Relaxed structures: BiSbSeTe2

In a sheet of BiSbSeTe2, every Bi atom was replaced by Sc or Ga. Each began in the structure of BiSbSeTe2, and the atoms and the in-plane lattice relaxed within its symmetry.

A sheet of BiSbSeTe2, relaxed in PBE (VASP):
5
Lattice="4.2861 0 0 -2.143 3.7119 0 0 0 20.3332" pbc="T T F"
Se 2.143 1.237 6.487
Sb 0 2.475 7.902
Te 0 0 9.917
Bi 2.143 1.237 12.054
Te 0 2.475 13.858

A sheet of ScSbSeTe2, relaxed in PBE (VASP):
5
Lattice="4.1585 0 0 -2.0792 3.6013 0 0 0 20.0351" pbc="T T F"
Se 2.079 1.2 6.396
Sb 0 2.401 7.856
Te 0 0 9.97
Sc 2.079 1.2 11.865
Te 0 2.401 13.392

A sheet of GaSbSeTe2, unstable to distortion according to a learned potential, relaxed in PBE (VASP):
5
Lattice="4.1228 0 0 -2.0614 3.5705 0 0 0 19.8844" pbc="T T F"
Se 2.061 1.19 6.35
Sb 0 2.38 7.859
Te 0 0 9.919
Ga 2.061 1.19 11.805
Te 0 2.38 13.184
